Relaxed structures: Ga4AlAs4Sb

In Ga4AlAs4Sb, one Al atom in 4 was replaced by Zn or Sn. All runs used one cell of 40 atoms, in which the atoms and the lattice relaxed.

Zn substituting for Al in Ga4AlAs4Sb (R3m), 1 in 4, relaxed in r2SCAN:
{"group": "R3m", "cell": {"a": 8.126, "c": 50.109}, "sites": [["Al", "9b", 0.1689, 0.3379, 0.1341], ["As", "3a", 0, 0, 0.1487], ["As", "3a", 0, 0, 0.3531], ["As", "3a", 0, 0, 0.5477], ["As", "3a", 0, 0, 0.7514], ["As", "9b", 0.0005, 0.5002, 0.547], ["As", "9b", 0.0008, 0.5004, 0.7513], ["As", "9b", 0.1671, 0.3343, 0.6861], ["As", "9b", 0.1678, 0.3356, 0.4821], ["Ga", "3a", 0, 0, 0.0035], ["Ga", "3a", 0, 0, 0.1974], ["Ga", "3a", 0, 0, 0.4025], ["Ga", "3a", 0, 0, 0.5958], ["Ga", "9b", 0.0001, 0.5001, 0.0039], ["Ga", "9b", 0.0021, 0.5011, 0.1971], ["Ga", "9b", 0.0032, 0.5016, 0.4022], ["Ga", "9b", 0.1668, 0.3337, 0.9286], ["Sb", "3a", 0, 0, 0.9503], ["Sb", "9b", 0.001, 0.5005, 0.9507], ["Zn", "3a", 0, 0, 0.8004]]}

Zn substituting for Al in Ga4AlAs4Sb (R3m), 1 in 4, relaxed in PBEsol:
{"group": "R3m", "cell": {"a": 8.11, "c": 49.999}, "sites": [["Al", "9b", 0.1691, 0.3382, 0.6341], ["As", "3a", 0, 0, 0.0477], ["As", "3a", 0, 0, 0.2515], ["As", "3a", 0, 0, 0.6486], ["As", "3a", 0, 0, 0.8531], ["As", "9b", 0.0005, 0.5003, 0.0469], ["As", "9b", 0.0009, 0.5005, 0.2512], ["As", "9b", 0.1671, 0.3342, 0.1861], ["As", "9b", 0.1686, 0.3372, 0.982], ["Ga", "3a", 0, 0, 0.0959], ["Ga", "3a", 0, 0, 0.5035], ["Ga", "3a", 0, 0, 0.6974], ["Ga", "3a", 0, 0, 0.9025], ["Ga", "9b", 0.0002, 0.5001, 0.5039], ["Ga", "9b", 0.0022, 0.5011, 0.6971], ["Ga", "9b", 0.0034, 0.5017, 0.9022], ["Ga", "9b", 0.1668, 0.3336, 0.4286], ["Sb", "3a", 0, 0, 0.4504], ["Sb", "9b", 0.001, 0.5005, 0.4508], ["Zn", "3a", 0, 0, 0.3003]]}

Sn substituting for Al in Ga4AlAs4Sb (R3m), 1 in 4, relaxed in r2SCAN:
{"group": "R3m", "cell": {"a": 8.239, "c": 49.896}, "sites": [["Al", "9b", 0.1684, 0.3368, 0.534], ["As", "3a", 0, 0, 0.2523], ["As", "3a", 0, 0, 0.4513], ["As", "3a", 0, 0, 0.6479], ["As", "3a", 0, 0, 0.8509], ["As", "9b", 0.0005, 0.5002, 0.2498], ["As", "9b", 0.0008, 0.5004, 0.6484], ["As", "9b", 0.0009, 0.5005, 0.4525], ["As", "9b", 0.1766, 0.3533, 0.1831], ["Ga", "3a", 0, 0, 0.4022], ["Ga", "3a", 0, 0, 0.5987], ["Ga", "3a", 0, 0, 0.8011], ["Ga", "3a", 0, 0, 0.9971], ["Ga", "9b", 0.0006, 0.5003, 0.4032], ["Ga", "9b", 0.005, 0.5025, 0.5992], ["Ga", "9b", 0.167, 0.3341, 0.3298], ["Ga", "9b", 0.1674, 0.3348, 0.1333], ["Sb", "3a", 0, 0, 0.0504], ["Sb", "9b", 0.1673, 0.3346, 0.3831], ["Sn", "3a", 0, 0, 0.1996]]}

Sn substituting for Al in Ga4AlAs4Sb (R3m), 1 in 4, relaxed in PBEsol:
{"group": "R3m", "cell": {"a": 8.223, "c": 49.793}, "sites": [["Al", "9b", 0.1686, 0.3372, 0.534], ["As", "3a", 0, 0, 0.2524], ["As", "3a", 0, 0, 0.4513], ["As", "3a", 0, 0, 0.648], ["As", "3a", 0, 0, 0.8508], ["As", "9b", 0.0006, 0.5003, 0.2499], ["As", "9b", 0.0007, 0.5003, 0.6485], ["As", "9b", 0.001, 0.5005, 0.4524], ["As", "9b", 0.1767, 0.3534, 0.183], ["Ga", "3a", 0, 0, 0.4021], ["Ga", "3a", 0, 0, 0.5988], ["Ga", "3a", 0, 0, 0.801], ["Ga", "3a", 0, 0, 0.9972], ["Ga", "9b", 0.0006, 0.5003, 0.4031], ["Ga", "9b", 0.0049, 0.5025, 0.5992], ["Ga", "9b", 0.167, 0.334, 0.3299], ["Ga", "9b", 0.1673, 0.3346, 0.1332], ["Sb", "3a", 0, 0, 0.0503], ["Sb", "9b", 0.1673, 0.3347, 0.383], ["Sn", "3a", 0, 0, 0.1997]]}
